Crystal record: Li2MgZn (Fm-3m)

Li2MgZn was modelled from Li2MgIn (Fm-3m) by replacing In by Zn.

Method
The geometry is from r2SCAN (our DFT code, 500 eV cutoff) under symmetry constraints. Values from the hybrid HSE06 (our DFT code) follow a separate relaxation.

Computing times, on virtual CPUs of a shared AMD EPYC server
Method | k-points | One run
r2SCAN (our DFT code) | 10×10×10 | 17 s on 1 CPU
LAK (VASP) | 10×10×10 | not given
HSE06 (our DFT code) | 8×8×8 | 26 s on 2 CPUs
HSE12s (our DFT code) | 8×8×8 | 27 s on 2 CPUs
One run is the wall time to compute the 4-atom cell from scratch, at fixed geometry with those k-points, plus any analysis of its bands, orbitals and charges, which differs between methods.

The plasma energy is the unscreened one, from the bands' slopes on the Fermi surface, which was sampled on a fine grid of its own, and not on the k-mesh. It is not the plasmon's energy, which is shifted by transitions between bands. Among metals that have been measured, Drude fits to optical data mostly come within 10% of such values for simple and noble metals. They are up to about 40% lower for transition metals and their compounds, and lower still for strongly correlated ones. The resistivity is only the part that phonons cause in a perfect, ordered crystal, by the Boltzmann equation with harmonic phonons and no thermal expansion. In tests, half of 74 compounds measured 1.1 to 2 times r2SCAN's value, or 1.2 to 2.1 times PBEsol's, in part from their defects. A quarter measured more, carbides often several times as much, and a few about a third less than was computed. HSE06 tends to make a metal's bands too wide and its moments too large, so a GGA is often nearer to measurement.

Structure
The crystal is cubic (Fm-3m). Its primitive cell in JSON:
{"lattice_angstrom": [[0.0, 3.2168, 3.2168], [3.2168, 0.0, 3.2168], [3.2168, 3.2168, 0.0]], "species": ["Li", "Li", "Mg", "Zn"], "fractional": [[0.25, 0.25, 0.25], [0.75, 0.75, 0.75], [0.0, 0.0, 0.0], [0.5, 0.5, 0.5]]}

Properties
Property | Method and value
Formation energy (eV/atom) | r2SCAN gives −0.082, HSE06 gives −0.091
Volume per atom (Å³) | r2SCAN gives 16.64, HSE06 gives 17.07
Resistivity from phonons at 300 K (mean over directions), in μΩ cm | r2SCAN gives 10.10
Drude plasma energy (mean over directions), in eV | r2SCAN gives 7.52

It has no band gap in r2SCAN, and the states at the Fermi level are mainly Li s, Li p and Zn p. It has none in HSE06 or HSE12s either. LDA in the program Quantum ESPRESSO disagrees on the volume per atom, giving 15.32 Å³.

Stability
At 0 K, r2SCAN finds no imaginary vibration in a supercell of 256 atoms.